Relaxed structures: Sn4S5TeSe2

In Sn4S5TeSe2, one S atom in 10 (site 4 of 4) was replaced by As, Sb or Bi. All runs used one cell of 24 atoms, in which the atoms and the lattice relaxed.

As substituting for S (site 4 of 4) in Sn4S5TeSe2 (Cm), 1 in 10, relaxed in r2SCAN:
24
Lattice="-3.8679 6.6995 0 3.9257 -2.1998 -6.2326 -11.2873 -2.0504 -5.9921" pbc="T T T"
S -9.244 -0.871 -10.038
S -5.613 -0.849 -9.981
S -7.41 2.263 -9.981
As -11.371 2.367 -9.99
Sn -7.482 -1.999 -8.542
Sn -9.341 1.219 -8.542
Sn -5.605 1.23 -8.49
S -7.51 0.131 -7.087
S 0.135 0.078 -7.059
Se -3.714 0.104 -6.881
Se -5.635 3.431 -6.881
Te -9.202 3.62 -6.855
Se -11.261 0.166 -6.807
Se -13.222 3.564 -6.807
Te -1.605 3.54 -6.659
Sn -11.306 2.405 -5.292
Sn -3.806 2.269 -5.244
S -2.047 1.139 -3.741
S -5.627 1.218 -3.721
S -3.905 4.357 -3.741
S -7.588 4.552 -3.579
Sn -1.93 3.352 -2.332
Sn -3.812 0.112 -2.219
Sn -5.677 3.342 -2.219

As substituting for S (site 4 of 4) in Sn4S5TeSe2 (Cm), 1 in 10, relaxed in PBEsol:
24
Lattice="-3.8862 6.731 0 3.9076 -2.2313 -6.1342 -11.1243 -1.9353 -5.8787" pbc="T T T"
S -9.127 -0.782 -9.994
S -5.468 -0.75 -9.87
As -11.321 2.439 -9.947
S -7.27 2.37 -9.87
Sn -7.391 -1.884 -8.487
Sn -9.213 1.272 -8.487
Sn -5.537 1.29 -8.333
S -7.426 0.2 -6.964
Te -9.049 3.75 -6.935
S 0.146 0.084 -6.828
Se -3.71 0.094 -6.686
Se -11.106 0.259 -6.714
Se -5.659 3.471 -6.686
Se -13.101 3.714 -6.714
Te -1.498 3.622 -6.349
Sn -11.109 2.561 -5.272
Sn -3.795 2.297 -5.103
S -2.024 1.138 -3.621
S -5.636 1.234 -3.61
S -3.913 4.41 -3.621
S -7.5 4.644 -3.45
Sn -1.956 3.358 -2.268
Sn -3.824 0.177 -2.113
Sn -5.645 3.33 -2.113

Sb substituting for S (site 4 of 4) in Sn4S5TeSe2 (Cm), 1 in 10, relaxed in r2SCAN:
24
Lattice="-3.9138 6.779 0 3.917 -2.2578 -6.1846 -11.4502 -2.0914 -6.061" pbc="T T T"
Sb -11.52 2.388 -10.223
S -9.385 -0.899 -9.991
S -5.737 -0.86 -9.969
S -7.528 2.24 -9.969
Sn -7.591 -1.998 -8.504
Sn -9.439 1.204 -8.504
Sn -5.71 1.222 -8.498
S -7.621 0.119 -7.054
S 0.044 0.026 -7.038
Se -3.831 0.084 -6.872
Se -5.756 3.419 -6.872
Se -11.45 0.164 -6.821
Se -13.411 3.56 -6.821
Te -9.354 3.638 -6.85
Te -1.717 3.528 -6.728
Sn -3.896 2.27 -5.255
Sn -11.468 2.417 -5.319
S -2.136 1.133 -3.758
S -4.001 4.363 -3.758
S -5.727 1.213 -3.746
S -7.693 4.597 -3.616
Sn -3.907 0.096 -2.265
Sn -5.784 3.347 -2.265
Sn -2.023 3.351 -2.314

Sb substituting for S (site 4 of 4) in Sn4S5TeSe2 (Cm), 1 in 10, relaxed in PBEsol:
24
Lattice="-3.8813 6.7226 0 3.8641 -2.2508 -6.077 -11.3177 -2.0526 -5.9816" pbc="T T T"
Sb -11.365 2.402 -10.212
S -9.333 -0.907 -9.838
S -5.662 -0.867 -9.822
S -7.463 2.252 -9.822
Sn -5.661 1.213 -8.356
Sn -7.522 -1.965 -8.347
Sn -9.344 1.191 -8.347
S 0.04 0.023 -6.887
S -7.536 0.131 -6.883
Se -3.806 0.035 -6.743
Se -11.334 0.117 -6.684
Se -5.754 3.409 -6.743
Se -13.328 3.571 -6.684
Te -9.214 3.644 -6.728
Te -1.658 3.525 -6.614
Sn -3.857 2.255 -5.186
Sn -11.354 2.408 -5.236
S -2.078 1.114 -3.723
S -5.701 1.19 -3.719
S -3.956 4.366 -3.723
S -7.61 4.57 -3.603
Sn -2.001 3.326 -2.301
Sn -3.88 0.115 -2.242
Sn -5.722 3.305 -2.242

Bi substituting for S (site 4 of 4) in Sn4S5TeSe2 (Cm), 1 in 10, relaxed in r2SCAN:
24
Lattice="-3.8659 6.6959 0 3.8514 -2.2403 -6.2818 -11.7475 -2.3185 -6.3729" pbc="T T T"
Bi -11.52 2.277 -11.391
S -9.635 -1.099 -10.184
S -5.927 -1.034 -10.167
S -7.725 2.08 -10.167
Sn -7.748 -2.153 -8.65
Sn -9.605 1.063 -8.65
Sn -5.892 1.062 -8.705
S -0.141 -0.082 -7.319
S -7.773 -0.024 -7.235
Se -3.986 -0.057 -7.109
Se -5.908 3.272 -7.109
Te -1.905 3.364 -6.982
Se -11.687 -0.082 -6.881
Se -13.647 3.312 -6.881
Te -9.538 3.421 -6.858
Sn -4.069 2.115 -5.46
Sn -11.662 2.195 -5.355
S -2.292 0.988 -3.991
S -4.156 4.217 -3.991
S -5.891 1.063 -3.939
S -7.811 4.418 -3.771
Sn -4.057 -0.007 -2.457
Sn -5.901 3.186 -2.457
Sn -2.149 3.223 -2.523

Bi substituting for S (site 4 of 4) in Sn4S5TeSe2 (Cm), 1 in 10, relaxed in PBEsol:
24
Lattice="-3.8273 6.6291 0 3.8122 -2.2184 -6.1588 -11.4747 -2.2055 -6.1863" pbc="T T T"
Bi -11.274 2.329 -10.907
S -5.789 -1.014 -9.956
S -7.6 2.123 -9.956
S -9.478 -1.053 -9.925
Sn -5.75 1.1 -8.52
Sn -7.596 -2.08 -8.396
Sn -9.427 1.091 -8.396
S -0.06 -0.035 -7.119
S -7.595 0.035 -6.982
Se -3.874 -0.061 -6.944
Se -5.818 3.305 -6.944
Te -1.769 3.398 -6.849
Se -11.483 -0.067 -6.742
Se -13.455 3.347 -6.742
Te -9.298 3.471 -6.656
Sn -3.928 2.151 -5.358
Sn -11.481 2.21 -5.246
S -2.14 1.025 -3.905
S -5.767 1.09 -3.881
S -4.009 4.263 -3.905
S -7.666 4.413 -3.755
Sn -3.941 0.039 -2.4
Sn -5.763 3.197 -2.4
Sn -2.045 3.239 -2.447
